Relaxed structures: RuAl2

In RuAl2, every Al atom was replaced by B or Tl. Each began in the structure of RuAl2, and the atoms and the lattice relaxed within its symmetry.

RuB2 (Fddd), relaxed in PBEsol (VASP):
{"group": "Fddd", "origin": 2, "cell": {"a": 3.965, "b": 6.64, "c": 7.988}, "sites": [["B", "16g", 0.125, 0.125, 0.5026], ["Ru", "8a", 0.125, 0.125, 0.125]]}
